Relaxed structures: CaMg2Cu4

The outermost plane of Cu on both faces of a (100) film of CaMg2Cu4 was replaced by Li, Co or Ag. The film has 28 atoms in its cell. They relaxed, at the in-plane lattice that an earlier step gave it.

A (100) film of CaMg2Cu4, about 13 Å thick (on the ordered crystal's own axes), relaxed in PBEsol:
28
Lattice="6.5691 0 0 0 5.3513 0 0 0 25.2779" pbc="T T F"
Cu 2.092 0 6.671
Cu 4.477 0 6.671
Ca 3.285 2.676 7.672
Mg 0 1.317 7.789
Mg 0 4.034 7.789
Cu 2.053 0 9.011
Cu 4.516 0 9.011
Cu 1.23 2.676 9.761
Cu 5.34 2.676 9.761
Mg 3.285 1.337 11.015
Mg 3.285 4.014 11.015
Ca 0 0 11.057
Cu 1.204 2.676 12.185
Cu 5.365 2.676 12.185
Cu 2.08 0 13.093
Cu 4.489 0 13.093
Ca 3.285 2.676 14.221
Mg 0 1.338 14.263
Mg 0 4.013 14.263
Cu 2.055 0 15.517
Cu 4.514 0 15.517
Cu 1.231 2.676 16.267
Cu 5.338 2.676 16.267
Mg 3.285 1.359 17.489
Mg 3.285 3.993 17.489
Ca 0 0 17.606
Cu 1.192 2.676 18.607
Cu 5.377 2.676 18.607

A (100) film of CaMg2Cu4, about 13 Å thick (on the ordered crystal's own axes), with Li for the outermost Cu, relaxed in PBEsol:
28
Lattice="6.5691 0 0 0 5.3513 0 0 0 24.9388" pbc="T T F"
Li 1.775 0 5.898
Li 4.794 0 5.898
Ca 3.285 2.676 7.647
Mg 0 1.341 7.724
Mg 0 4.01 7.724
Cu 2.097 0 8.631
Cu 4.473 0 8.631
Cu 1.229 2.676 9.65
Cu 5.34 2.676 9.65
Ca 0 0 10.841
Mg 3.285 1.333 10.815
Mg 3.285 4.018 10.815
Cu 1.21 2.676 12.061
Cu 5.36 2.676 12.061
Cu 2.075 0 12.877
Cu 4.494 0 12.877
Mg 0 1.342 14.124
Ca 3.285 2.676 14.098
Mg 0 4.009 14.124
Cu 2.056 0 15.289
Cu 4.513 0 15.289
Cu 1.188 2.676 16.308
Cu 5.381 2.676 16.308
Mg 3.285 1.334 17.214
Mg 3.285 4.017 17.214
Ca 0 0 17.292
Li 1.509 2.676 19.041
Li 5.06 2.676 19.041

A (100) film of CaMg2Cu4, about 13 Å thick (on the ordered crystal's own axes), with Co for the outermost Cu, spin-polarized, relaxed in PBEsol:
28
Lattice="6.5691 0 0 0 5.3513 0 0 0 24.9388" pbc="T T F"
Co 2.215 0 6.529
Co 4.354 0 6.529
Ca 3.285 2.676 7.396
Mg 0 1.318 7.578
Mg 0 4.033 7.578
Cu 2.066 0 8.826
Cu 4.503 0 8.826
Cu 1.23 2.676 9.58
Cu 5.34 2.676 9.58
Mg 3.285 1.336 10.845
Mg 3.285 4.015 10.845
Ca 0 0 10.869
Cu 1.208 2.676 12.009
Cu 5.361 2.676 12.009
Cu 2.076 0 12.93
Cu 4.493 0 12.93
Mg 0 1.34 14.094
Ca 3.285 2.676 14.07
Mg 0 4.012 14.094
Cu 2.055 0 15.359
Cu 4.514 0 15.359
Cu 1.218 2.676 16.113
Cu 5.351 2.676 16.113
Mg 3.285 1.358 17.361
Mg 3.285 3.994 17.361
Ca 0 0 17.542
Co 1.069 2.676 18.41
Co 5.5 2.676 18.41

A (100) film of CaMg2Cu4, about 13 Å thick (on the ordered crystal's own axes), with Ag for the outermost Cu, relaxed in PBEsol:
28
Lattice="6.5691 0 0 0 5.3513 0 0 0 24.9388" pbc="T T F"
Ag 1.923 0 6.213
Ag 4.646 0 6.213
Ca 3.285 2.676 7.517
Mg 0 1.328 7.683
Mg 0 4.023 7.683
Cu 2.066 0 8.804
Cu 4.503 0 8.804
Cu 1.237 2.676 9.608
Cu 5.332 2.676 9.608
Mg 3.285 1.337 10.837
Mg 3.285 4.015 10.837
Ca 0 0 10.88
Cu 1.204 2.676 12.028
Cu 5.365 2.676 12.028
Cu 2.081 0 12.911
Cu 4.488 0 12.911
Mg 0 1.339 14.102
Ca 3.285 2.676 14.059
Mg 0 4.012 14.102
Cu 2.048 0 15.331
Cu 4.522 0 15.331
Cu 1.219 2.676 16.135
Cu 5.351 2.676 16.135
Mg 3.285 1.347 17.256
Mg 3.285 4.004 17.256
Ca 0 0 17.422
Ag 1.361 2.676 18.726
Ag 5.208 2.676 18.726
